Relaxed structures: BaAl4

Films of BaAl4 with (100) faces were cut to different thicknesses. Each has the bulk's composition, and bare surfaces. The in-plane lattice was held at the bulk's, and all atoms relaxed.

BaAl4 (I4/mmm), relaxed in PBE (GPAW):
{"group": "I4/mmm", "cell": {"a": 4.581, "c": 11.324}, "sites": [["Al", "4d", 0, 0.5, 0.25], ["Al", "4e", 0, 0, 0.3809], ["Ba", "2a", 0, 0, 0]]}

The (100) surface of BaAl4 (I4/mmm), 6.9 Å film, relaxed in PBE (GPAW):
15
Lattice="11.3256 0 0 0 4.5801 0 0 0 17.5735" pbc="T T F"
Ba 5.663 2.29 6.348
Al 1.377 2.29 6.381
Al 9.948 2.29 6.381
Al 2.778 0 6.573
Al 8.548 0 6.573
Ba 0 0 8.787
Al 4.312 0 8.787
Al 7.014 0 8.787
Al 2.708 2.29 8.787
Al 8.617 2.29 8.787
Al 2.778 0 11.001
Al 8.548 0 11.001
Al 1.377 2.29 11.193
Ba 5.663 2.29 11.225
Al 9.948 2.29 11.193

The (100) surface of BaAl4 (I4/mmm), 9.1 Å film, relaxed in PBE (GPAW):
20
Lattice="11.3256 0 0 0 4.5801 0 0 0 19.8602" pbc="T T F"
Al 1.355 2.29 6.42
Ba 5.663 2.29 6.377
Al 9.971 2.29 6.42
Al 2.74 0 6.595
Al 8.586 0 6.595
Ba 0 0 8.82
Al 4.32 0 8.751
Al 7.005 0 8.751
Al 2.791 2.29 8.764
Al 8.535 2.29 8.764
Ba 5.663 2.29 11.04
Al 2.872 0 11.096
Al 8.454 0 11.096
Al 1.343 2.29 11.109
Al 9.983 2.29 11.109
Al 2.923 2.29 13.266
Al 8.403 2.29 13.266
Al 4.308 0 13.44
Al 7.018 0 13.44
Ba 0 0 13.483

The (100) surface of BaAl4 (I4/mmm), 11.4 Å film, relaxed in PBE (GPAW):
25
Lattice="11.3256 0 0 0 4.5801 0 0 0 22.147" pbc="T T F"
Al 1.37 2.29 6.415
Ba 5.663 2.29 6.391
Al 9.956 2.29 6.415
Al 2.751 0 6.586
Al 8.575 0 6.586
Al 4.321 0 8.745
Al 7.004 0 8.745
Ba 0 0 8.793
Al 2.797 2.29 8.756
Al 8.529 2.29 8.756
Al 2.842 0 11.073
Al 8.484 0 11.073
Al 1.368 2.29 11.073
Ba 5.663 2.29 11.073
Al 9.958 2.29 11.073
Ba 0 0 13.354
Al 4.321 0 13.402
Al 7.004 0 13.402
Al 2.797 2.29 13.391
Al 8.529 2.29 13.391
Al 2.751 0 15.561
Al 8.575 0 15.561
Al 1.37 2.29 15.732
Al 9.956 2.29 15.732
Ba 5.663 2.29 15.756

The (100) surface of BaAl4 (I4/mmm), 13.7 Å film, relaxed in PBE (GPAW):
30
Lattice="11.3256 0 0 0 4.5801 0 0 0 24.4337" pbc="T T F"
Al 1.362 2.29 6.428
Ba 5.663 2.29 6.39
Al 9.964 2.29 6.428
Al 2.764 0 6.587
Al 8.561 0 6.587
Al 4.324 0 8.742
Al 7.002 0 8.742
Ba 0 0 8.808
Al 2.791 2.29 8.759
Al 8.535 2.29 8.759
Al 2.841 0 11.07
Al 8.484 0 11.07
Al 1.352 2.29 11.076
Ba 5.663 2.29 11.058
Al 9.974 2.29 11.076
Ba 0 0 13.376
Al 4.311 0 13.357
Al 7.015 0 13.357
Al 2.821 2.29 13.363
Al 8.504 2.29 13.363
Ba 5.663 2.29 15.626
Al 2.872 0 15.675
Al 8.454 0 15.675
Al 1.339 2.29 15.692
Al 9.986 2.29 15.692
Al 2.899 2.29 17.847
Al 8.427 2.29 17.847
Ba 0 0 18.044
Al 4.301 0 18.006
Al 7.024 0 18.006
